Relaxed structures: Ta4CN3

In Ta4CN3, one N atom in 12 (site 1 of 2) was replaced by O or As. All runs used one cell of 32 atoms, in which the atoms and the lattice relaxed.

Ta4CN3 (P-6m2), relaxed in r2SCAN (our DFT code):
{"group": "P-6m2", "cell": {"a": 2.962, "c": 11.503}, "sites": [["C", "1d", "1/3", "2/3", 0.5], ["N", "1c", "1/3", "2/3", 0], ["N", "2h", "1/3", "2/3", 0.2472], ["Ta", "2i", "2/3", "1/3", 0.125], ["Ta", "2i", "2/3", "1/3", 0.3767]]}

Ta4CN3 (P-6m2), relaxed in PBEsol (our DFT code):
{"group": "P-6m2", "cell": {"a": 2.948, "c": 11.451}, "sites": [["C", "1d", "1/3", "2/3", 0.5], ["N", "1c", "1/3", "2/3", 0], ["N", "2h", "1/3", "2/3", 0.2472], ["Ta", "2i", "2/3", "1/3", 0.125], ["Ta", "2i", "2/3", "1/3", 0.3763]]}

Ta4CN3 (P-6m2), relaxed in MS-B86bl (VASP):
{"group": "P-6m2", "cell": {"a": 2.961, "c": 11.515}, "sites": [["C", "1d", "1/3", "2/3", 0.5], ["N", "1c", "1/3", "2/3", 0], ["N", "2h", "1/3", "2/3", 0.2472], ["Ta", "2i", "2/3", "1/3", 0.125], ["Ta", "2i", "2/3", "1/3", 0.3768]]}

O substituting for N (site 1 of 2) in Ta4CN3 (P-6m2), 1 in 12, relaxed in r2SCAN (our DFT code):
{"group": "P3m1", "cell": {"a": 5.92, "c": 11.534}, "sites": [["C", "1a", 0, 0, 0.5004], ["C", "3d", 0.0009, 0.5005, 0.4998], ["N", "1a", 0, 0, 0.247], ["N", "1a", 0, 0, 0.9994], ["N", "3d", 0.0008, 0.5004, 0.7535], ["N", "3d", 0.001, 0.5005, 0.9999], ["N", "3d", 0.5001, 0.0002, 0.2469], ["O", "1a", 0, 0, 0.7538], ["Ta", "1c", "2/3", "1/3", 0.1254], ["Ta", "1c", "2/3", "1/3", 0.3765], ["Ta", "1c", "2/3", "1/3", 0.6233], ["Ta", "1c", "2/3", "1/3", 0.8751], ["Ta", "3d", 0.1666, 0.3331, 0.3765], ["Ta", "3d", 0.1666, 0.3332, 0.1253], ["Ta", "3d", 0.1685, 0.3369, 0.6212], ["Ta", "3d", 0.1686, 0.3371, 0.8767]]}

O substituting for N (site 1 of 2) in Ta4CN3 (P-6m2), 1 in 12, relaxed in PBEsol (our DFT code):
{"group": "P3m1", "cell": {"a": 5.893, "c": 11.478}, "sites": [["C", "1a", 0, 0, 0.5004], ["C", "3d", 0.0009, 0.5005, 0.4998], ["N", "1a", 0, 0, 0.2472], ["N", "1a", 0, 0, 0.9995], ["N", "3d", 0.0009, 0.5004, 0.7531], ["N", "3d", 0.001, 0.5005, 0.9999], ["N", "3d", 0.5001, 0.0003, 0.2472], ["O", "1a", 0, 0, 0.7535], ["Ta", "1c", "2/3", "1/3", 0.1253], ["Ta", "1c", "2/3", "1/3", 0.3761], ["Ta", "1c", "2/3", "1/3", 0.6236], ["Ta", "1c", "2/3", "1/3", 0.8751], ["Ta", "3d", 0.1666, 0.3331, 0.3761], ["Ta", "3d", 0.1666, 0.3331, 0.1253], ["Ta", "3d", 0.1683, 0.3367, 0.6217], ["Ta", "3d", 0.1685, 0.337, 0.8765]]}

O substituting for N (site 1 of 2) in Ta4CN3 (P-6m2), 1 in 12, relaxed in MS-B86bl (VASP):
{"group": "P3m1", "cell": {"a": 5.917, "c": 11.547}, "sites": [["C", "1a", 0, 0, 0.5004], ["C", "3d", 0.0009, 0.5005, 0.4997], ["N", "1a", 0, 0, 0.2471], ["N", "1a", 0, 0, 0.9995], ["N", "3d", 0.001, 0.5005, 0.7533], ["N", "3d", 0.001, 0.5005, 0.9999], ["N", "3d", 0.5001, 0.0003, 0.2471], ["O", "1a", 0, 0, 0.7538], ["Ta", "1c", "2/3", "1/3", 0.1254], ["Ta", "1c", "2/3", "1/3", 0.3765], ["Ta", "1c", "2/3", "1/3", 0.6232], ["Ta", "1c", "2/3", "1/3", 0.875], ["Ta", "3d", 0.1666, 0.3331, 0.3765], ["Ta", "3d", 0.1666, 0.3331, 0.1253], ["Ta", "3d", 0.1686, 0.3371, 0.6211], ["Ta", "3d", 0.1686, 0.3373, 0.8767]]}

As substituting for N (site 1 of 2) in Ta4CN3 (P-6m2), 1 in 12, relaxed in r2SCAN (our DFT code):
{"group": "P3m1", "cell": {"a": 5.998, "c": 11.677}, "sites": [["As", "1a", 0, 0, 0.7503], ["C", "1a", 0, 0, 0.4945], ["C", "3d", 0.5019, 0.0039, 0.4949], ["N", "1a", 0, 0, 0.0067], ["N", "1a", 0, 0, 0.2472], ["N", "3d", 0.0016, 0.5008, 0.7547], ["N", "3d", 0.5006, 0.0012, 0.2469], ["N", "3d", 0.5016, 0.0033, 0.0047], ["Ta", "1c", "2/3", "1/3", 0.1264], ["Ta", "1c", "2/3", "1/3", 0.3752], ["Ta", "1c", "2/3", "1/3", 0.623], ["Ta", "1c", "2/3", "1/3", 0.8754], ["Ta", "3d", 0.1659, 0.3318, 0.374], ["Ta", "3d", 0.166, 0.332, 0.1274], ["Ta", "3d", 0.1748, 0.3495, 0.6146], ["Ta", "3d", 0.1752, 0.3504, 0.8832]]}

As substituting for N (site 1 of 2) in Ta4CN3 (P-6m2), 1 in 12, relaxed in PBEsol (our DFT code):
{"group": "P3m1", "cell": {"a": 5.967, "c": 11.624}, "sites": [["As", "1a", 0, 0, 0.7504], ["C", "1a", 0, 0, 0.495], ["C", "3d", 0.502, 0.0041, 0.4948], ["N", "1a", 0, 0, 0.0062], ["N", "1a", 0, 0, 0.2471], ["N", "3d", 0.0017, 0.5009, 0.7545], ["N", "3d", 0.5005, 0.0011, 0.2469], ["N", "3d", 0.5018, 0.0037, 0.005], ["Ta", "1c", "2/3", "1/3", 0.1265], ["Ta", "1c", "2/3", "1/3", 0.3747], ["Ta", "1c", "2/3", "1/3", 0.6232], ["Ta", "1c", "2/3", "1/3", 0.8755], ["Ta", "3d", 0.166, 0.332, 0.3736], ["Ta", "3d", 0.1661, 0.3322, 0.1274], ["Ta", "3d", 0.1748, 0.3497, 0.6148], ["Ta", "3d", 0.1752, 0.3504, 0.8834]]}

As substituting for N (site 1 of 2) in Ta4CN3 (P-6m2), 1 in 12, relaxed in MS-B86bl (VASP):
{"group": "P3m1", "cell": {"a": 5.993, "c": 11.686}, "sites": [["As", "1a", 0, 0, 0.7502], ["C", "1a", 0, 0, 0.4949], ["C", "3d", 0.5021, 0.0042, 0.4948], ["N", "1a", 0, 0, 0.0064], ["N", "1a", 0, 0, 0.2472], ["N", "3d", 0.0015, 0.5008, 0.7547], ["N", "3d", 0.5005, 0.0011, 0.2469], ["N", "3d", 0.5018, 0.0037, 0.0049], ["Ta", "1c", "2/3", "1/3", 0.1266], ["Ta", "1c", "2/3", "1/3", 0.3751], ["Ta", "1c", "2/3", "1/3", 0.6228], ["Ta", "1c", "2/3", "1/3", 0.8753], ["Ta", "3d", 0.166, 0.3319, 0.3741], ["Ta", "3d", 0.166, 0.3321, 0.1274], ["Ta", "3d", 0.1747, 0.3495, 0.6145], ["Ta", "3d", 0.1752, 0.3503, 0.8832]]}
